Computed properties of Li3NbTeS3 (R3m)

This crystal was built from Li3NbS4 (P-43m) by replacing 25% of the S by Te in an ordered pattern.

Method
We optimised the atoms and lattice with plane-wave PBEsol in GPAW, keeping the symmetry. We then ran the hybrid HSE06@PBE (GPAW) on the result. For comparison we relaxed it with the machine-learned potential PET-OMAD-S.

Computing times, on virtual CPUs of a shared server
Method | k-points | One run
PBEsol (GPAW) | 4×4×4 | 31 s on 2 CPUs
HSE06@PBE (GPAW) | 2×2×2 | 27 s on 2 CPUs
PET-OMAD-S | n/a | under 1 s on 1 CPU
One run is the wall time to compute the 8-atom cell from scratch, at fixed geometry with those k-points, plus any analysis of its bands, orbitals and charges, which differs between methods.

Spin-orbit coupling is left out of the properties listed below, though the crystal holds Te. The formation energy's elemental references include the S8 molecule.

Structure
The crystal is trigonal (R3m). Its primitive cell in JSON:
{"lattice_angstrom": [[6.1385, -0.1814, -0.1814], [-0.1814, 6.1385, -0.1814], [-0.1814, -0.1814, 6.1385]], "species": ["Li", "Li", "Li", "Te", "S", "S", "S", "Nb"], "fractional": [[0.9857, 0.9857, 0.5066], [0.9857, 0.5066, 0.9857], [0.5066, 0.9857, 0.9857], [0.2609, 0.2609, 0.2609], [0.1941, 0.7833, 0.7833], [0.7833, 0.1941, 0.7833], [0.7833, 0.7833, 0.1941], [0.0004, 0.0004, 0.0004]]}

Stability
At 0 K, PBEsol finds no imaginary vibration at the zone centre. Its PBEsol energy of mixing from Li3NbS4 and Li3NbTe4 in the P-43m structure is −7 meV/atom.

Properties
Band gap (eV): PBEsol gives 2.22, HSE06@PBE gives 3.34
Formation energy (eV/atom): PBEsol gives −1.003, PET-OMAD-S gives −1.000
Volume per atom (Å³): PBEsol gives 28.84, PET-OMAD-S gives 28.43
Bulk modulus (GPa): PBEsol gives 11, PET-OMAD-S gives 10

In PBEsol the gap is indirect; the valence edge is mainly Te p and S p; the conduction edge is mainly Nb d.